Relaxed structures: InPO4

In InPO4, one In atom in 8 was replaced by Ga, Hg or Pb. All runs used one cell of 48 atoms, in which the atoms and the lattice relaxed.

InPO4 (Cmcm), relaxed in r2SCAN+rVV10:
{"group": "Cmcm", "cell": {"a": 5.33, "b": 7.957, "c": 6.776}, "sites": [["In", "4a", 0, 0, 0], ["O", "8f", 0, 0.2564, 0.0592], ["O", "8g", 0.2392, 0.4701, 0.25], ["P", "4c", 0, 0.3555, 0.25]]}

Ga substituting for In in InPO4 (Cmcm), 1 in 8, relaxed in r2SCAN:
{"group": "C2/m", "cell": {"a": 13.463, "b": 10.634, "c": 10.426, "beta": 129.98}, "sites": [["Ga", "2a", 0, 0, 0], ["In", "2b", 0, 0.5, 0], ["In", "4f", 0.25, 0.25, 0.5], ["In", "4h", 0, 0.2485, 0.5], ["In", "4i", 0.2495, 0.5, 0.9941], ["O", "4i", 0.084, 0, 0.2322], ["O", "4i", 0.092, 0.5, 0.7416], ["O", "4i", 0.0983, 0.5, 0.256], ["O", "4i", 0.0986, 0, 0.7506], ["O", "8j", 0.1048, 0.1187, 0.4571], ["O", "8j", 0.1101, 0.3807, 0.471], ["O", "8j", 0.1341, 0.1257, 0.0352], ["O", "8j", 0.1389, 0.3669, 0.028], ["O", "8j", 0.1493, 0.2542, 0.2458], ["O", "8j", 0.1609, 0.2533, 0.7561], ["P", "4i", 0.0455, 0, 0.3411], ["P", "4i", 0.0529, 0.5, 0.3561], ["P", "8j", 0.1938, 0.2484, 0.1448]]}

Ga substituting for In in InPO4 (Cmcm), 1 in 8, relaxed in PBEsol:
{"group": "C2/m", "cell": {"a": 13.486, "b": 10.636, "c": 10.448, "beta": 129.98}, "sites": [["Ga", "2a", 0, 0, 0], ["In", "2b", 0, 0.5, 0], ["In", "4f", 0.25, 0.25, 0.5], ["In", "4h", 0, 0.2486, 0.5], ["In", "4i", 0.2496, 0.5, 0.9944], ["O", "4i", 0.0846, 0, 0.2324], ["O", "4i", 0.0929, 0.5, 0.7421], ["O", "4i", 0.0989, 0.5, 0.2557], ["O", "4i", 0.0993, 0, 0.7506], ["O", "8j", 0.1049, 0.1191, 0.4574], ["O", "8j", 0.1101, 0.3804, 0.471], ["O", "8j", 0.1342, 0.1254, 0.0351], ["O", "8j", 0.1389, 0.3673, 0.028], ["O", "8j", 0.1487, 0.2541, 0.246], ["O", "8j", 0.16, 0.2532, 0.7558], ["P", "4i", 0.0451, 0, 0.3405], ["P", "4i", 0.0523, 0.5, 0.3549], ["P", "8j", 0.1943, 0.2484, 0.1457]]}

Ga substituting for In in InPO4 (Cmcm), 1 in 8, relaxed in r2SCAN+rVV10:
{"group": "C2/m", "cell": {"a": 13.388, "b": 10.626, "c": 10.349, "beta": 130.05}, "sites": [["Ga", "2a", 0, 0, 0], ["In", "2b", 0, 0.5, 0], ["In", "4f", 0.25, 0.25, 0.5], ["In", "4h", 0, 0.2485, 0.5], ["In", "4i", 0.2493, 0.5, 0.9937], ["O", "4i", 0.0862, 0, 0.2347], ["O", "4i", 0.0913, 0.5, 0.7388], ["O", "4i", 0.0982, 0, 0.7485], ["O", "4i", 0.1005, 0.5, 0.2586], ["O", "8j", 0.1063, 0.1188, 0.4603], ["O", "8j", 0.1119, 0.3807, 0.4746], ["O", "8j", 0.1326, 0.1255, 0.0323], ["O", "8j", 0.1373, 0.367, 0.0245], ["O", "8j", 0.1473, 0.2544, 0.2434], ["O", "8j", 0.1613, 0.2532, 0.7588], ["P", "4i", 0.0466, 0, 0.3434], ["P", "4i", 0.0543, 0.5, 0.3587], ["P", "8j", 0.1925, 0.2485, 0.1423]]}

Ga substituting for In in InPO4 (Cmcm), 1 in 8, relaxed in HSE06:
{"group": "C2/m", "cell": {"a": 13.527, "b": 10.614, "c": 10.484, "beta": 129.97}, "sites": [["Ga", "2a", 0, 0, 0], ["In", "2b", 0, 0.5, 0], ["In", "4f", 0.25, 0.25, 0.5], ["In", "4h", 0, 0.2486, 0.5], ["In", "4i", 0.2497, 0.5, 0.9945], ["O", "4i", 0.0814, 0, 0.2294], ["O", "4i", 0.0927, 0.5, 0.7451], ["O", "4i", 0.0956, 0.5, 0.2529], ["O", "4i", 0.0988, 0, 0.7533], ["O", "8j", 0.1032, 0.1188, 0.4537], ["O", "8j", 0.108, 0.3807, 0.467], ["O", "8j", 0.1362, 0.126, 0.0385], ["O", "8j", 0.1408, 0.367, 0.0319], ["O", "8j", 0.152, 0.2538, 0.2489], ["O", "8j", 0.1603, 0.2531, 0.7528], ["P", "4i", 0.0445, 0, 0.3389], ["P", "4i", 0.0514, 0.5, 0.3532], ["P", "8j", 0.1952, 0.2484, 0.1474]]}

Hg substituting for In in InPO4 (Cmcm), 1 in 8, spin-polarized, relaxed in r2SCAN:
{"group": "C2/m", "cell": {"a": 13.719, "b": 10.72, "c": 10.505, "beta": 129.99}, "sites": [["Hg", "2a", 0, 0, 0], ["In", "2b", 0, 0.5, 0], ["In", "4f", 0.25, 0.25, 0.5], ["In", "4h", 0, 0.251, 0.5], ["In", "4i", 0.2482, 0.5, 0.9971], ["O", "4i", 0.0896, 0, 0.7501], ["O", "4i", 0.0904, 0.5, 0.7426], ["O", "4i", 0.0953, 0.5, 0.2529], ["O", "4i", 0.1028, 0, 0.2578], ["O", "8j", 0.1085, 0.3804, 0.4667], ["O", "8j", 0.1086, 0.119, 0.4655], ["O", "8j", 0.1439, 0.3725, 0.0369], ["O", "8j", 0.1517, 0.1368, 0.0332], ["O", "8j", 0.1543, 0.2436, 0.7503], ["O", "8j", 0.1572, 0.2484, 0.2475], ["P", "4i", 0.0518, 0.5, 0.3539], ["P", "4i", 0.0526, 0, 0.3527], ["P", "8j", 0.2026, 0.2527, 0.1486]]}

Hg substituting for In in InPO4 (Cmcm), 1 in 8, spin-polarized, relaxed in PBEsol:
{"group": "C2/m", "cell": {"a": 13.737, "b": 10.719, "c": 10.52, "beta": 129.94}, "sites": [["Hg", "2a", 0, 0, 0], ["In", "2b", 0, 0.5, 0], ["In", "4f", 0.25, 0.25, 0.5], ["In", "4h", 0, 0.2506, 0.5], ["In", "4i", 0.2483, 0.5, 0.9971], ["O", "4i", 0.0905, 0, 0.7501], ["O", "4i", 0.0913, 0.5, 0.7428], ["O", "4i", 0.0958, 0.5, 0.2526], ["O", "4i", 0.1028, 0, 0.2567], ["O", "8j", 0.1084, 0.38, 0.4667], ["O", "8j", 0.1086, 0.1194, 0.4654], ["O", "8j", 0.144, 0.373, 0.037], ["O", "8j", 0.1518, 0.1366, 0.0331], ["O", "8j", 0.1532, 0.2432, 0.7501], ["O", "8j", 0.1569, 0.2483, 0.2479], ["P", "4i", 0.0512, 0.5, 0.3531], ["P", "4i", 0.0522, 0, 0.3514], ["P", "8j", 0.2033, 0.2527, 0.1494]]}

Hg substituting for In in InPO4 (Cmcm), 1 in 8, spin-polarized, relaxed in r2SCAN+rVV10:
{"group": "C2/m", "cell": {"a": 13.64, "b": 10.712, "c": 10.425, "beta": 130.15}, "sites": [["Hg", "2a", 0, 0, 0], ["In", "2b", 0, 0.5, 0], ["In", "4f", 0.25, 0.25, 0.5], ["In", "4h", 0, 0.2508, 0.5], ["In", "4i", 0.2483, 0.5, 0.9972], ["O", "4i", 0.0895, 0, 0.7468], ["O", "4i", 0.0899, 0.5, 0.74], ["O", "4i", 0.0978, 0.5, 0.2559], ["O", "4i", 0.1044, 0, 0.2602], ["O", "8j", 0.1103, 0.1191, 0.4692], ["O", "8j", 0.1105, 0.3803, 0.4704], ["O", "8j", 0.142, 0.3725, 0.0332], ["O", "8j", 0.149, 0.1366, 0.0284], ["O", "8j", 0.1546, 0.2481, 0.2444], ["O", "8j", 0.1551, 0.2442, 0.7532], ["P", "4i", 0.0533, 0.5, 0.3568], ["P", "4i", 0.0537, 0, 0.3555], ["P", "8j", 0.2008, 0.2524, 0.1455]]}

Hg substituting for In in InPO4 (Cmcm), 1 in 8, spin-polarized, relaxed in HSE06:
{"group": "C2/m", "cell": {"a": 13.772, "b": 10.694, "c": 10.553, "beta": 129.89}, "sites": [["Hg", "2a", 0, 0, 0], ["In", "2b", 0, 0.5, 0], ["In", "4f", 0.25, 0.25, 0.5], ["In", "4h", 0, 0.2511, 0.5], ["In", "4i", 0.2476, 0.5, 0.9961], ["O", "4i", 0.0907, 0.5, 0.7449], ["O", "4i", 0.0907, 0, 0.7547], ["O", "4i", 0.0925, 0.5, 0.2497], ["O", "4i", 0.0993, 0, 0.2523], ["O", "8j", 0.1062, 0.1189, 0.4602], ["O", "8j", 0.1068, 0.3805, 0.4634], ["O", "8j", 0.1456, 0.3721, 0.0401], ["O", "8j", 0.1534, 0.1359, 0.0381], ["O", "8j", 0.1539, 0.2435, 0.7471], ["O", "8j", 0.1597, 0.249, 0.2509], ["P", "4i", 0.0504, 0, 0.3486], ["P", "4i", 0.0506, 0.5, 0.3516], ["P", "8j", 0.2039, 0.2528, 0.1516]]}

Pb substituting for In in InPO4 (Cmcm), 1 in 8, spin-polarized, relaxed in r2SCAN:
{"group": "C2/m", "cell": {"a": 13.765, "b": 10.711, "c": 10.596, "beta": 130.32}, "sites": [["In", "2b", 0, 0.5, 0], ["In", "4f", 0.25, 0.25, 0.5], ["In", "4h", 0, 0.2514, 0.5], ["In", "4i", 0.2494, 0.5, 0.0023], ["O", "4i", 0.0855, 0, 0.7481], ["O", "4i", 0.0924, 0.5, 0.7481], ["O", "4i", 0.0945, 0.5, 0.2514], ["O", "4i", 0.1142, 0, 0.2764], ["O", "8j", 0.1067, 0.3803, 0.4629], ["O", "8j", 0.1107, 0.12, 0.4729], ["O", "8j", 0.1447, 0.3724, 0.0391], ["O", "8j", 0.1511, 0.1366, 0.0327], ["O", "8j", 0.1538, 0.245, 0.7503], ["O", "8j", 0.1576, 0.2465, 0.247], ["P", "4i", 0.0504, 0.5, 0.3507], ["P", "4i", 0.0578, 0, 0.3615], ["P", "8j", 0.2035, 0.2524, 0.15], ["Pb", "2a", 0, 0, 0]]}

Pb substituting for In in InPO4 (Cmcm), 1 in 8, spin-polarized, relaxed in PBEsol:
{"group": "C2/m", "cell": {"a": 13.777, "b": 10.713, "c": 10.616, "beta": 130.3}, "sites": [["In", "2b", 0, 0.5, 0], ["In", "4f", 0.25, 0.25, 0.5], ["In", "4h", 0, 0.2514, 0.5], ["In", "4i", 0.2494, 0.5, 0.0023], ["O", "4i", 0.0864, 0, 0.7483], ["O", "4i", 0.0933, 0.5, 0.7484], ["O", "4i", 0.0951, 0.5, 0.2512], ["O", "4i", 0.1147, 0, 0.2763], ["O", "8j", 0.1067, 0.3799, 0.463], ["O", "8j", 0.1108, 0.1204, 0.4731], ["O", "8j", 0.1446, 0.3728, 0.039], ["O", "8j", 0.1507, 0.1362, 0.0325], ["O", "8j", 0.153, 0.2451, 0.7503], ["O", "8j", 0.157, 0.2465, 0.2474], ["P", "4i", 0.0499, 0.5, 0.3498], ["P", "4i", 0.0575, 0, 0.3607], ["P", "8j", 0.2039, 0.2523, 0.151], ["Pb", "2a", 0, 0, 0]]}

Pb substituting for In in InPO4 (Cmcm), 1 in 8, spin-polarized, relaxed in r2SCAN+rVV10:
{"group": "C2/m", "cell": {"a": 13.693, "b": 10.703, "c": 10.519, "beta": 130.48}, "sites": [["In", "2b", 0, 0.5, 0], ["In", "4f", 0.25, 0.25, 0.5], ["In", "4h", 0, 0.2514, 0.5], ["In", "4i", 0.2498, 0.5, 0.003], ["O", "4i", 0.0851, 0, 0.7443], ["O", "4i", 0.0921, 0.5, 0.7459], ["O", "4i", 0.0968, 0.5, 0.2543], ["O", "4i", 0.1157, 0, 0.2789], ["O", "8j", 0.1084, 0.3801, 0.4663], ["O", "8j", 0.1127, 0.1201, 0.4769], ["O", "8j", 0.1428, 0.3724, 0.0356], ["O", "8j", 0.1486, 0.1365, 0.028], ["O", "8j", 0.1545, 0.2455, 0.7532], ["O", "8j", 0.1551, 0.2459, 0.244], ["P", "4i", 0.0516, 0.5, 0.3532], ["P", "4i", 0.0592, 0, 0.3646], ["P", "8j", 0.2019, 0.2521, 0.147], ["Pb", "2a", 0, 0, 0]]}

Pb substituting for In in InPO4 (Cmcm), 1 in 8, spin-polarized, relaxed in HSE06:
{"group": "C2/m", "cell": {"a": 13.818, "b": 10.688, "c": 10.648, "beta": 130.22}, "sites": [["In", "2b", 0, 0.5, 0], ["In", "4f", 0.25, 0.25, 0.5], ["In", "4h", 0, 0.2513, 0.5], ["In", "4i", 0.2491, 0.5, 0.0017], ["O", "4i", 0.0865, 0, 0.7519], ["O", "4i", 0.0918, 0.5, 0.2481], ["O", "4i", 0.0927, 0.5, 0.7508], ["O", "4i", 0.1106, 0, 0.2715], ["O", "8j", 0.105, 0.3804, 0.4595], ["O", "8j", 0.1084, 0.1199, 0.4681], ["O", "8j", 0.1465, 0.3722, 0.0425], ["O", "8j", 0.1529, 0.1361, 0.0374], ["O", "8j", 0.1533, 0.2449, 0.7471], ["O", "8j", 0.1603, 0.2471, 0.2505], ["P", "4i", 0.0491, 0.5, 0.3482], ["P", "4i", 0.0559, 0, 0.3577], ["P", "8j", 0.2049, 0.2524, 0.1528], ["Pb", "2a", 0, 0, 0]]}
